Relaxed structures from a DFT study of Ga on B's site in BN (P63/mmc)

They can include metastable forms and reference structures, such as a clean host or a free molecule. Learned potentials proposed many of the starting structures, and made any amorphous part.

A periodic cell (B99GaN100, charge -2), relaxed in r2SCAN+rVV10:
200
Lattice="12.5026 0 0 6.2513 10.8276 0 0 0 13.0573" pbc="T T T"
N 12.51 2.982 1.019
B 11.279 3.626 1.281
B 13.741 3.626 1.274
N 11.248 5.074 1.424
N 13.774 5.074 1.418
N 3.791 0.705 1.54
N 8.729 0.706 1.539
N 2.503 2.88 1.469
N 10.017 2.88 1.48
B 3.745 3.596 1.544
B 12.511 5.772 1.468
B 15.014 5.773 1.542
N 6.259 0.708 1.568
B 5.016 1.433 1.555
B 7.502 1.431 1.557
N 5.01 2.88 1.585
N 7.51 2.879 1.59
B 6.26 3.599 1.616
B 8.774 3.595 1.553
N 3.762 5.048 1.566
N 6.259 5.045 1.646
N 8.757 5.047 1.577
B 5.009 5.77 1.639
B 7.509 5.769 1.646
B 10.008 5.773 1.554
N 10.01 7.213 1.616
N 12.512 7.213 1.572
N 15.014 7.213 1.601
B 11.262 7.929 1.606
B 13.761 7.928 1.595
N 11.265 9.37 1.607
N 13.758 9.368 1.599
B 10.014 10.093 1.613
B 12.512 10.092 1.589
B 15.008 10.093 1.606
B 2.53 1.418 1.654
B 9.989 1.417 1.659
N 5.012 7.213 1.689
N 7.507 7.213 1.695
B 8.761 7.934 1.667
B 16.262 7.935 1.655
N 8.77 9.364 1.67
N 16.252 9.366 1.659
B 6.259 7.956 1.758
N 6.259 9.389 1.881
B 7.533 10.123 1.862
B 17.488 10.123 1.858
N 1.389 0.687 1.998
N 11.13 0.686 2.006
Ga 12.512 1.842 2.613
B 12.501 2.786 4.536
N 11.24 3.607 4.845
B 11.251 5.027 4.849
N 12.5 5.775 4.817
B 6.249 0.731 4.908
N 4.997 1.45 4.925
N 7.501 1.45 4.927
B 4.995 2.896 4.931
B 7.502 2.896 4.931
N 6.248 3.616 4.923
N 13.76 3.608 4.851
B 13.748 5.027 4.855
B 3.745 5.057 4.924
B 6.248 5.06 4.925
B 8.752 5.057 4.917
N 4.999 5.781 4.933
N 7.498 5.781 4.929
N 9.999 5.778 4.902
N 15 5.778 4.91
B 10.001 7.217 4.906
B 12.5 7.21 4.854
B 14.999 7.217 4.914
N 11.25 7.945 4.887
N 13.75 7.945 4.891
B 11.248 9.389 4.91
B 13.752 9.389 4.913
N 12.5 10.112 4.901
B 3.736 0.733 4.978
B 8.761 0.733 4.98
B 2.482 2.9 4.957
B 10.015 2.9 4.954
N 3.751 3.616 4.953
N 8.745 3.616 4.95
B 4.998 7.223 4.969
B 7.499 7.223 4.965
N 6.248 7.941 5.02
N 8.75 7.943 4.963
N 16.249 7.942 4.966
B 8.748 9.387 5.029
B 16.252 9.387 5.029
N 9.999 10.111 4.973
N 15.001 10.11 4.978
N 2.492 1.447 5.053
N 10.004 1.447 5.054
B 6.248 9.384 5.118
B 1.234 0.722 5.198
B 11.263 0.722 5.199
N 7.503 10.095 5.165
N 17.496 10.095 5.167
N 12.499 1.421 5.301
N 13.76 5.046 8.15
B 12.509 5.765 8.145
N 1.259 0.714 8.239
N 3.758 0.714 8.2
N 6.259 0.714 8.178
N 8.759 0.714 8.203
N 11.258 0.713 8.242
B 2.506 1.437 8.204
B 5.007 1.436 8.179
B 7.51 1.435 8.181
B 10.011 1.436 8.21
B 12.51 1.44 8.199
N 2.508 2.881 8.178
N 5.009 2.879 8.173
N 7.51 2.879 8.176
N 10.009 2.88 8.183
N 12.509 2.882 8.197
B 3.756 3.6 8.165
B 6.26 3.6 8.171
B 8.762 3.601 8.169
B 11.263 3.599 8.164
B 13.756 3.6 8.162
N 3.758 5.045 8.166
N 6.259 5.045 8.179
N 8.759 5.046 8.17
N 11.26 5.046 8.152
B 5.007 5.766 8.179
B 7.509 5.767 8.181
B 10.011 5.765 8.159
B 15.008 5.766 8.155
N 5.008 7.21 8.203
N 7.51 7.211 8.204
N 10.011 7.21 8.174
N 12.51 7.211 8.152
N 15.01 7.211 8.171
B 6.258 7.934 8.218
B 8.761 7.932 8.2
B 11.26 7.932 8.165
B 13.759 7.932 8.164
B 16.26 7.933 8.198
N 8.761 9.375 8.226
N 11.26 9.376 8.179
N 13.759 9.376 8.18
N 16.26 9.376 8.226
B 7.51 10.1 8.242
B 10.009 10.099 8.2
B 12.51 10.098 8.175
B 15.01 10.098 8.201
B 17.511 10.1 8.239
N 6.259 9.376 8.251
N 13.754 3.616 11.345
B 1.244 0.731 11.436
B 3.746 0.73 11.435
B 6.249 0.729 11.426
B 8.753 0.73 11.438
B 11.255 0.731 11.437
N 2.498 1.449 11.414
N 10 1.449 11.421
N 12.5 1.446 11.388
N 4.999 1.45 11.416
N 7.499 1.451 11.42
B 2.496 2.893 11.387
B 4.997 2.894 11.413
B 7.5 2.894 11.421
B 10.003 2.893 11.398
B 12.501 2.89 11.42
N 3.75 3.616 11.385
N 6.248 3.616 11.42
N 8.748 3.616 11.4
N 11.247 3.616 11.353
B 3.748 5.059 11.399
B 6.249 5.06 11.435
B 8.749 5.058 11.415
B 11.25 5.055 11.371
B 13.751 5.056 11.362
N 4.999 5.782 11.429
N 7.498 5.782 11.441
N 9.998 5.781 11.389
N 12.5 5.781 11.363
N 15.002 5.782 11.376
B 9.999 7.224 11.426
B 12.5 7.222 11.399
B 15.002 7.224 11.413
N 11.249 7.947 11.417
N 13.75 7.946 11.408
N 16.251 7.947 11.443
B 11.249 9.391 11.433
B 13.752 9.39 11.429
N 10 10.112 11.441
N 12.501 10.112 11.424
N 15.001 10.112 11.437
B 4.999 7.226 11.456
B 7.499 7.226 11.465
N 6.249 7.947 11.474
N 8.749 7.947 11.457
B 6.249 9.393 11.48
B 8.748 9.392 11.466
B 16.253 9.392 11.459
N 7.499 10.112 11.468
N 17.501 10.112 11.465

A periodic cell (B99GaN100, charge -1, atomic moments summing to 0.6 μB), relaxed in r2SCAN+rVV10:
200
Lattice="12.5026 0 0 6.2513 10.8276 0 0 0 13.0573" pbc="T T T"
N 12.501 2.997 1.183
B 11.255 3.641 1.371
B 13.749 3.64 1.363
N 11.237 5.084 1.446
N 13.768 5.083 1.439
N 8.717 0.71 1.548
N 2.497 2.883 1.545
B 12.502 5.781 1.473
B 15.011 5.782 1.541
N 3.786 0.71 1.554
N 6.252 0.714 1.559
B 5.012 1.438 1.558
B 7.491 1.439 1.555
N 5.003 2.884 1.592
N 7.5 2.885 1.596
N 10.006 2.884 1.556
B 3.743 3.602 1.569
B 6.251 3.606 1.613
B 8.759 3.603 1.578
N 3.755 5.052 1.572
N 6.252 5.051 1.639
N 8.748 5.052 1.583
B 5.003 5.775 1.629
B 7.5 5.775 1.636
B 9.995 5.783 1.553
N 10.001 7.219 1.601
N 12.502 7.22 1.557
N 15.005 7.219 1.583
B 8.754 7.936 1.648
B 11.253 7.935 1.587
B 13.752 7.935 1.577
B 16.252 7.936 1.63
N 11.258 9.374 1.593
N 13.747 9.374 1.581
N 16.239 9.365 1.649
B 10.01 10.096 1.61
B 12.502 10.098 1.574
B 14.995 10.095 1.597
B 2.54 1.421 1.706
B 9.961 1.422 1.714
N 5.004 7.219 1.67
N 7.499 7.219 1.679
B 6.251 7.956 1.744
N 8.766 9.365 1.667
N 6.25 9.393 1.888
B 7.535 10.104 1.885
B 17.469 10.104 1.885
N 1.412 0.666 2.072
N 11.085 0.664 2.089
Ga 12.502 1.733 2.566
B 12.502 2.849 4.772
N 12.502 5.772 4.844
B 6.251 0.725 4.907
N 5 1.445 4.92
N 7.502 1.445 4.927
B 5 2.89 4.92
B 7.502 2.89 4.924
N 3.752 3.61 4.931
N 6.251 3.611 4.914
N 8.75 3.61 4.936
N 11.245 3.606 4.893
N 13.759 3.607 4.891
B 11.252 5.042 4.868
B 13.753 5.042 4.868
B 3.749 5.053 4.906
B 6.251 5.055 4.913
B 8.752 5.053 4.908
N 5.001 5.776 4.917
N 7.501 5.775 4.918
N 10.002 5.774 4.891
N 15.003 5.774 4.891
B 10.003 7.216 4.898
B 12.502 7.214 4.862
B 15.002 7.216 4.9
N 8.753 7.938 4.947
N 11.252 7.941 4.883
N 13.752 7.941 4.886
B 11.251 9.385 4.903
B 13.753 9.385 4.907
N 12.502 10.108 4.898
B 3.747 0.724 4.968
B 8.754 0.724 4.979
N 2.5 1.443 5.041
B 2.497 2.89 4.958
B 10.005 2.889 4.964
B 5 7.218 4.951
B 7.502 7.218 4.95
N 6.251 7.936 4.999
N 16.251 7.938 4.95
B 8.753 9.38 5.001
B 16.251 9.381 5.009
N 10.001 10.106 4.956
N 15.002 10.106 4.966
B 1.255 0.709 5.135
B 11.247 0.709 5.141
N 10.002 1.443 5.053
B 6.251 9.378 5.082
N 7.505 10.093 5.117
N 17.499 10.093 5.124
N 12.502 1.415 5.178
N 1.251 0.722 8.226
N 3.751 0.721 8.194
N 6.252 0.721 8.177
N 8.752 0.721 8.198
N 11.252 0.722 8.229
B 2.5 1.444 8.2
B 5.001 1.443 8.18
B 7.502 1.443 8.182
B 10.003 1.444 8.204
B 12.503 1.445 8.211
N 2.501 2.887 8.18
N 5.001 2.887 8.173
N 7.502 2.887 8.176
N 10.002 2.887 8.185
N 12.503 2.888 8.19
B 3.75 3.608 8.17
B 6.251 3.609 8.172
B 8.753 3.608 8.175
B 11.254 3.608 8.173
B 13.751 3.608 8.17
N 3.751 5.053 8.166
N 6.252 5.053 8.175
N 8.752 5.053 8.169
N 11.253 5.053 8.156
N 13.753 5.053 8.154
B 5.001 5.774 8.176
B 7.502 5.774 8.178
B 10.003 5.774 8.163
B 12.503 5.774 8.152
B 15.002 5.774 8.16
N 5.001 7.218 8.193
N 7.502 7.218 8.194
N 10.003 7.218 8.17
N 12.503 7.218 8.153
N 15.003 7.218 8.168
B 6.251 7.941 8.207
B 8.752 7.94 8.192
B 11.253 7.94 8.165
B 13.753 7.94 8.164
B 16.253 7.94 8.191
N 6.252 9.384 8.232
N 8.753 9.383 8.21
N 11.253 9.384 8.175
N 13.753 9.383 8.176
N 16.253 9.383 8.212
B 7.502 10.106 8.226
B 10.002 10.105 8.194
B 12.503 10.105 8.175
B 15.003 10.105 8.196
B 17.503 10.106 8.227
B 1.248 0.726 11.442
B 3.75 0.725 11.435
B 6.252 0.725 11.423
B 8.755 0.725 11.436
B 11.256 0.726 11.443
N 2.501 1.446 11.426
N 5.002 1.446 11.42
N 7.503 1.446 11.421
N 10.003 1.446 11.429
N 12.503 1.444 11.409
B 2.5 2.889 11.407
B 5.002 2.89 11.419
B 7.503 2.89 11.423
B 10.004 2.889 11.413
B 12.504 2.887 11.417
N 3.752 3.611 11.403
N 6.252 3.612 11.421
N 8.752 3.612 11.413
N 11.252 3.611 11.38
N 13.755 3.611 11.376
B 3.752 5.054 11.409
B 6.252 5.055 11.431
B 8.753 5.055 11.418
B 11.253 5.053 11.388
B 13.755 5.053 11.38
N 5.003 5.777 11.426
N 7.502 5.777 11.433
N 10.002 5.777 11.4
N 12.504 5.777 11.376
N 15.005 5.777 11.389
B 5.003 7.221 11.445
B 10.002 7.22 11.42
B 12.504 7.219 11.398
B 15.005 7.22 11.412
N 8.752 7.942 11.443
N 11.253 7.942 11.411
N 13.754 7.942 11.405
N 16.255 7.942 11.436
B 11.253 9.386 11.425
B 13.755 9.386 11.421
N 10.003 10.108 11.435
N 12.504 10.108 11.417
N 15.004 10.107 11.432
B 7.502 7.221 11.451
N 6.252 7.942 11.46
B 6.252 9.387 11.47
B 8.752 9.387 11.455
B 16.256 9.387 11.45
N 7.502 10.108 11.463
N 17.505 10.108 11.461

A periodic cell (B47GaN48, charge -1, atomic moments summing to 0.6 μB), relaxed in r2SCAN+rVV10:
96
Lattice="3.7508 -6.4965 6.5286 -7.5016 0 6.5286 -5.001 -8.662 0" pbc="T T T"
N -3.621 -8.009 1.174
N -0.009 -1.454 1.336
B -1.304 -0.746 1.321
B -2.523 -2.9 1.447
N -3.767 -3.596 1.504
N -1.265 -3.617 1.515
B -0.015 -2.886 1.477
N -2.515 -5.789 1.588
B -1.273 -5.064 1.578
B -3.771 -5.029 1.682
N -5.009 -5.616 1.982
Ga -4.946 -7.425 2.36
N -8.783 -9.358 4.848
N -0.038 -7.194 4.824
B -0.036 -5.75 4.843
N 1.213 -5.028 4.828
B -5.034 -1.419 4.821
B -3.785 -12.247 4.871
N -5.036 -11.523 4.904
N -2.535 -11.525 4.874
B -7.534 -10.078 4.902
B -2.538 -10.081 4.913
N -1.287 -9.358 4.862
B -8.783 -7.913 4.864
B -1.291 -7.914 4.871
N -2.541 -7.193 4.948
B -7.535 -5.748 4.944
B -2.537 -5.749 4.949
N -1.287 -5.027 4.882
B -6.286 -3.585 4.889
B -3.786 -3.585 4.915
B -1.284 -3.583 4.891
N -5.034 -2.863 4.863
N -2.535 -2.861 4.887
B -5.035 -10.079 4.972
N -6.285 -9.357 4.995
N -3.786 -9.36 4.999
B -3.798 -7.911 5.022
N -7.533 -7.192 4.96
N -6.288 -5.024 5.004
N -3.784 -5.025 5.014
B -6.285 -7.911 5.065
B -5.038 -5.743 5.096
N -5.041 -7.181 5.238
B -11.214 -9.41 7.818
N -2.641 -14.505 7.883
N 1.204 -7.973 7.893
B -9.969 -7.249 7.943
B -3.802 -13.74 8.03
N -9.98 -10.149 7.971
N -8.713 -7.959 8.044
B -0.032 -7.227 7.985
N -0.064 -5.785 8.024
N -2.531 -10.081 8.121
B -8.744 -9.402 8.052
B -1.272 -9.381 8.073
N -1.281 -7.94 8.06
B -7.493 -7.226 8.145
B -2.524 -7.222 8.132
N -7.513 -5.781 8.145
B -1.288 -5.062 8.119
N -6.264 -3.615 8.097
B -5.004 -2.91 8.083
N -6.266 -12.281 8.162
N -3.764 -12.283 8.21
B -7.509 -11.562 8.16
B -5.005 -11.564 8.189
N -7.501 -10.122 8.153
N -5.014 -10.115 8.198
B -6.257 -9.394 8.188
B -3.772 -9.379 8.157
N -6.251 -7.949 8.202
N -3.772 -7.938 8.174
B -5.014 -7.218 8.194
N -5.023 -5.776 8.201
N -2.533 -5.782 8.154
B -6.272 -5.054 8.159
B -3.774 -5.062 8.183
N -3.758 -3.625 8.161
B -2.51 -11.523 8.276
N -8.786 -13.69 11.332
N -6.281 -13.69 11.34
N -6.287 -9.361 11.341
N -3.784 -9.361 11.348
B -6.287 -7.916 11.338
B -3.785 -7.915 11.327
N -5.036 -7.194 11.324
N -2.533 -7.196 11.314
B -7.537 -14.411 11.351
B -8.787 -12.251 11.373
B -6.285 -12.249 11.366
N -7.535 -11.526 11.365
N -5.034 -11.525 11.392
B -7.539 -10.083 11.366
B -5.035 -10.082 11.36
B -5.034 -5.748 11.354

A periodic cell (B47GaN48), relaxed in HSE06:
96
Lattice="3.7508 -6.4965 6.5286 -7.5016 0 6.5286 -5.001 -8.662 0" pbc="T T T"
N -3.748 -3.576 1.476
B -2.502 -2.887 1.483
N -2.528 -1.463 1.474
B -1.255 -5.054 1.609
N -1.25 -3.609 1.562
B -0.001 -2.884 1.61
B -3.697 -9.434 1.731
B -2.432 -7.24 1.731
N -2.501 -5.775 1.703
B -3.743 -4.99 1.713
N 0 -1.445 1.704
B -1.301 -0.76 1.712
N -6.457 -8.053 1.99
N -3.555 -8.054 1.961
N -5.006 -5.54 1.991
Ga -5 -7.219 2.568
N -5.001 -7.218 4.766
B -3.749 -12.273 4.896
N -2.499 -11.551 4.896
N -5.001 -11.549 4.912
B -7.508 -10.108 4.921
B -5.001 -10.111 4.937
B -2.493 -10.112 4.912
N -8.753 -9.383 4.898
N -3.748 -9.386 4.943
N -1.248 -9.385 4.878
B -6.278 -7.955 4.92
B -3.724 -7.956 4.91
B -8.76 -7.942 4.923
B -1.242 -7.944 4.892
N -2.497 -7.218 4.929
N 0.002 -7.218 4.861
B -7.507 -5.772 4.941
B -2.496 -5.772 4.922
B 0.002 -5.775 4.878
B -5.002 -5.744 4.916
N -1.25 -5.052 4.895
N 1.251 -5.053 4.875
N -3.75 -5.05 4.944
B -6.254 -3.601 4.913
B -3.752 -3.602 4.917
B -1.25 -3.609 4.904
N -5.001 -2.886 4.894
N -2.501 -2.886 4.904
B -5.004 -1.441 4.885
N -6.253 -9.385 4.952
N -7.505 -7.218 4.955
N -6.253 -5.049 4.953
B -1.259 -9.366 8.018
N -1.268 -7.93 8.006
B -2.511 -7.211 8.046
B -0.019 -7.219 8.017
N -0.054 -5.777 8.05
N -6.254 -12.272 8.116
B -7.497 -11.555 8.104
N -9.965 -10.148 8.085
N -7.486 -10.116 8.096
N -5.002 -10.104 8.111
N -2.526 -10.058 8.051
B -8.729 -9.398 8.09
B -6.245 -9.386 8.098
B -3.767 -9.361 8.066
N -8.698 -7.952 8.085
N -6.236 -7.942 8.085
N -3.762 -7.923 8.059
B -7.476 -7.218 8.091
B -5.003 -7.208 8.094
N -7.5 -5.775 8.12
N -5.011 -5.77 8.1
N -2.521 -5.774 8.072
B -3.76 -5.057 8.095
B -1.279 -5.051 8.072
B -6.259 -5.049 8.114
N -6.251 -3.611 8.122
N -3.742 -3.623 8.098
B -4.988 -2.911 8.096
B -5 -11.551 8.153
B -3.823 -13.734 8.265
N -3.757 -12.268 8.255
B -2.521 -11.478 8.267
B -7.504 -14.437 11.408
N -8.752 -13.715 11.404
N -6.253 -13.715 11.426
B -8.75 -12.273 11.41
B -6.253 -12.272 11.421
N -7.501 -11.551 11.401
N -5.001 -11.549 11.435
B -7.499 -10.108 11.396
B -5.001 -10.105 11.408
N -6.25 -9.384 11.38
N -3.751 -9.382 11.409
B -6.249 -7.94 11.383
B -3.751 -7.938 11.393
N -5 -7.217 11.379
N -2.501 -7.217 11.397
B -5 -5.775 11.395

A periodic cell (B47GaN48, charge -1, net moment 1 μB), relaxed in HSE06:
96
Lattice="3.7508 -6.4965 6.5286 -7.5016 0 6.5286 -5.001 -8.662 0" pbc="T T T"
B -3.754 -5.012 1.381
N -2.503 -5.779 1.541
B -1.258 -5.055 1.579
N -1.246 -3.607 1.598
B -2.498 -2.882 1.552
N -2.519 -1.457 1.609
B -2.451 -7.244 1.677
B 0 -2.873 1.679
B -3.71 -9.401 1.811
N -0.001 -1.436 1.805
B -1.288 -0.727 1.816
N -6.42 -8.005 2.017
N -3.586 -8.012 1.976
Ga -4.993 -6.961 2.511
B -5.001 -5.811 4.715
B -3.75 -12.272 4.9
N -5.001 -11.553 4.934
N -2.502 -11.549 4.875
B -2.498 -10.109 4.922
N -8.752 -9.383 4.924
N -1.25 -9.381 4.886
B -8.752 -7.938 4.936
B -1.252 -7.937 4.91
N 0.001 -7.216 4.883
B -7.499 -5.771 4.914
B -2.504 -5.772 4.912
B 0.001 -5.772 4.898
N -6.257 -5.053 4.852
N -3.744 -5.055 4.853
N -1.249 -5.053 4.907
N 1.253 -5.053 4.886
B -6.252 -3.618 4.855
B -3.752 -3.62 4.867
B -1.251 -3.611 4.915
N -5.001 -2.888 4.851
N -2.502 -2.892 4.911
B -5.001 -1.446 4.883
B -7.506 -10.113 4.956
B -5.003 -10.112 4.997
N -6.257 -9.397 5.039
N -3.748 -9.397 5.013
B -3.747 -7.956 5.046
N -7.502 -7.218 4.986
N -2.502 -7.219 4.965
B -6.257 -7.955 5.062
N -5.002 -7.252 5.088
N -1.255 -12.135 7.747
B -2.503 -11.506 7.932
N -2.524 -10.068 8.014
N 0.009 -10.072 7.98
B -1.257 -9.375 8.022
N -6.255 -12.279 8.127
N -3.75 -12.274 8.097
B -7.5 -11.563 8.138
B -4.995 -11.561 8.118
N -7.488 -10.122 8.143
N -5.001 -10.113 8.129
B -8.735 -9.4 8.141
B -6.245 -9.393 8.141
B -3.763 -9.37 8.106
N -8.704 -7.957 8.098
N -6.24 -7.948 8.149
N -3.76 -7.932 8.149
N -1.263 -7.939 8.087
B -7.481 -7.224 8.118
B -2.509 -7.22 8.118
B -0.014 -7.224 8.107
N -7.503 -5.778 8.139
N -2.52 -5.781 8.119
N -0.048 -5.784 8.086
B -3.762 -5.062 8.137
B -1.275 -5.06 8.098
N -3.748 -3.625 8.134
B -3.802 -13.737 8.226
N -9.976 -10.138 8.168
B -5.003 -7.215 8.15
N -5.011 -5.776 8.16
B -6.259 -5.052 8.154
N -6.254 -3.612 8.173
B -4.994 -2.905 8.155
B -7.501 -14.435 11.407
N -8.749 -13.713 11.384
N -6.251 -13.711 11.417
B -8.751 -12.271 11.411
B -6.251 -12.267 11.406
N -7.5 -11.546 11.377
N -5.001 -11.545 11.415
B -7.501 -10.103 11.389
B -5 -10.102 11.396
N -6.251 -9.379 11.383
N -3.75 -9.381 11.398
B -6.25 -7.936 11.4
B -3.75 -7.938 11.404
N -5 -7.214 11.404
N -2.499 -7.217 11.407
B -4.996 -5.77 11.404

A periodic cell (B47GaN48, charge -2), relaxed in HSE06:
96
Lattice="3.7508 -6.4965 6.5286 -7.5016 0 6.5286 -5.001 -8.662 0" pbc="T T T"
B -3.757 -5.029 1.296
N -2.494 -5.785 1.48
B -2.459 -7.251 1.639
B -1.251 -5.066 1.559
N -1.238 -3.616 1.594
B -2.489 -2.888 1.556
N -2.501 -1.46 1.619
B 0.009 -2.881 1.681
B -3.71 -9.384 1.795
N 0.011 -1.446 1.801
B -1.264 -0.714 1.801
N -3.609 -7.994 1.923
N -6.372 -7.989 1.959
Ga -4.982 -6.85 2.571
B -4.998 -5.881 4.493
N -6.259 -5.058 4.807
N -3.742 -5.059 4.821
B -6.25 -3.638 4.839
N -5.001 -2.89 4.831
B -3.75 -12.268 4.896
N -5.001 -11.553 4.942
N -2.502 -11.547 4.855
B -2.504 -10.107 4.925
N -8.751 -9.385 4.93
N -1.253 -9.379 4.884
B -8.743 -7.936 4.935
B -1.263 -7.932 4.914
N -0.003 -7.213 4.885
B -7.487 -5.765 4.902
B -2.516 -5.765 4.915
B -0.001 -5.769 4.905
N -1.247 -5.051 4.924
N 1.253 -5.05 4.883
B -3.753 -3.64 4.858
B -1.253 -3.61 4.93
N -2.503 -2.893 4.928
B -4.999 -1.454 4.877
B -7.504 -10.115 4.978
B -5.004 -10.111 5.029
N -7.497 -7.219 4.991
N -2.508 -7.219 4.979
N -6.258 -9.401 5.086
N -3.749 -9.398 5.051
B -6.24 -7.949 5.131
B -3.766 -7.949 5.115
N -5.003 -7.255 5.23
N -1.244 -12.155 7.582
B -2.474 -11.524 7.849
N -3.733 -12.282 8.037
N -2.506 -10.083 8.006
N 0.021 -10.085 7.965
B -1.241 -9.388 8.022
N -6.24 -12.291 8.13
B -7.486 -11.573 8.148
B -4.976 -11.574 8.103
N -4.987 -10.124 8.139
B -8.73 -9.407 8.148
B -3.745 -9.385 8.12
N -8.7 -7.966 8.099
N -1.249 -7.95 8.107
B -7.474 -7.236 8.128
B -2.495 -7.232 8.142
B 0.003 -7.233 8.117
N -7.493 -5.789 8.143
N -2.506 -5.792 8.138
N -0.028 -5.793 8.083
B -1.258 -5.073 8.103
N -3.736 -3.634 8.146
B -3.768 -13.746 8.185
N -9.972 -10.141 8.173
N -7.48 -10.131 8.159
B -6.233 -9.405 8.16
N -6.23 -7.961 8.179
N -3.745 -7.946 8.182
B -4.991 -7.228 8.163
N -5.001 -5.787 8.187
B -6.249 -5.063 8.161
B -3.752 -5.073 8.152
N -6.242 -3.62 8.179
B -4.984 -2.909 8.164
B -7.499 -14.434 11.398
N -8.748 -13.714 11.365
N -6.248 -13.711 11.403
B -8.75 -12.269 11.412
B -6.249 -12.265 11.395
N -7.499 -11.541 11.355
N -5.003 -11.543 11.411
B -7.504 -10.099 11.379
B -4.999 -10.101 11.395
N -6.252 -9.376 11.379
N -3.75 -9.381 11.405
B -6.253 -7.933 11.401
B -3.749 -7.941 11.407
N -5 -7.213 11.407
N -2.499 -7.217 11.405
B -4.995 -5.769 11.4

A periodic cell (B47GaN48, charge +1, net moment 1 μB), relaxed in HSE06:
96
Lattice="3.7508 -6.4965 6.5286 -7.5016 0 6.5286 -5.001 -8.662 0" pbc="T T T"
N -1.248 -3.61 1.534
B -2.502 -2.886 1.464
B -3.725 -9.463 1.647
B -2.419 -7.202 1.646
N -2.5 -5.771 1.627
B -1.246 -5.048 1.574
B -0.001 -2.893 1.576
N -0.005 -1.446 1.631
B -3.748 -4.988 1.657
B -1.307 -0.755 1.664
N -6.42 -8.048 1.942
N -3.582 -8.038 1.892
N -4.992 -5.578 1.928
Ga -5.031 -7.2 2.683
N -5.003 -7.217 4.753
B -3.749 -12.272 4.9
N -5.002 -11.549 4.913
N -2.499 -11.55 4.898
B -7.511 -10.108 4.931
B -5.003 -10.113 4.939
B -2.492 -10.113 4.909
N -8.755 -9.383 4.914
N -3.75 -9.385 4.928
N -1.249 -9.385 4.873
B -6.288 -7.959 4.933
B -3.718 -7.959 4.915
B -8.763 -7.942 4.927
B -1.239 -7.945 4.886
N -2.498 -7.218 4.907
N 0.001 -7.218 4.86
B -7.51 -5.769 4.936
B -2.495 -5.768 4.917
B 0.002 -5.774 4.879
B -5.003 -5.733 4.927
N -1.252 -5.051 4.893
N 1.248 -5.051 4.878
N -6.253 -5.049 4.948
N -3.751 -5.048 4.941
B -6.255 -3.598 4.91
B -3.754 -3.598 4.921
B -1.253 -3.608 4.909
N -5.003 -2.884 4.9
N -2.503 -2.885 4.915
B -5.006 -1.441 4.89
N -6.254 -9.385 4.958
N -7.506 -7.218 4.956
N 0.002 -10.073 7.992
B -1.264 -9.366 8.023
N 1.223 -7.959 7.992
N -1.266 -7.931 8.022
B -0.021 -7.215 8.024
N -6.255 -12.27 8.139
B -7.499 -11.557 8.138
N -9.978 -10.14 8.111
N -7.495 -10.11 8.134
N -5.004 -10.104 8.131
N -2.524 -10.069 8.057
B -8.73 -9.397 8.122
B -6.244 -9.384 8.132
B -3.766 -9.365 8.084
N -8.71 -7.944 8.109
N -6.237 -7.94 8.122
N -3.76 -7.927 8.075
B -7.469 -7.213 8.122
B -4.998 -7.21 8.121
B -2.509 -7.212 8.066
N -7.5 -5.775 8.118
N -5.008 -5.771 8.122
N -2.517 -5.775 8.093
N -0.045 -5.774 8.061
B -6.252 -5.053 8.124
B -3.755 -5.059 8.123
B -1.275 -5.05 8.092
N -6.251 -3.612 8.121
N -3.745 -3.622 8.136
B -4.988 -2.919 8.127
B -3.809 -13.732 8.244
N -3.752 -12.271 8.248
B -5 -11.551 8.167
B -2.515 -11.492 8.239
B -7.507 -14.436 11.412
N -8.753 -13.715 11.413
N -6.254 -13.715 11.438
B -8.751 -12.274 11.416
B -6.254 -12.271 11.423
N -7.502 -11.55 11.406
N -5.002 -11.549 11.432
B -7.497 -10.108 11.396
B -5.001 -10.103 11.405
N -6.25 -9.383 11.381
N -3.751 -9.381 11.409
B -6.248 -7.94 11.384
B -3.754 -7.937 11.396
N -5.001 -7.216 11.385
N -2.502 -7.217 11.409
B -5.002 -5.773 11.402
